Relaxed structures: Zn2SeTe

In Zn2SeTe, every Zn atom was replaced by Mg or Cd. Each began in the structure of Zn2SeTe, and the atoms and the lattice relaxed within its symmetry.

Zn2SeTe (P-4m2), relaxed in PBEsol+D3(BJ) (GPAW):
{"group": "P-4m2", "cell": {"a": 4.097, "c": 5.765}, "sites": [["Se", "1c", 0.5, 0.5, 0.5], ["Te", "1a", 0, 0, 0], ["Zn", "2g", 0, 0.5, 0.2684]]}

Mg2SeTe (P-4m2), relaxed in PBEsol (VASP):
{"group": "P-4m2", "cell": {"a": 4.383, "c": 6.161}, "sites": [["Mg", "2g", 0, 0.5, 0.2722], ["Se", "1c", 0.5, 0.5, 0.5], ["Te", "1a", 0, 0, 0]]}

Mg2SeTe (P-4m2), relaxed in PBEsol+D3(BJ) (GPAW):
{"group": "P-4m2", "cell": {"a": 4.336, "c": 6.079}, "sites": [["Mg", "2g", 0, 0.5, 0.2725], ["Se", "1c", 0.5, 0.5, 0.5], ["Te", "1a", 0, 0, 0]]}

Cd2SeTe (P-4m2), relaxed in PBEsol+D3(BJ) (GPAW):
{"group": "P-4m2", "cell": {"a": 4.394, "c": 6.183}, "sites": [["Cd", "2g", 0, 0.5, 0.2674], ["Se", "1c", 0.5, 0.5, 0.5], ["Te", "1a", 0, 0, 0]]}
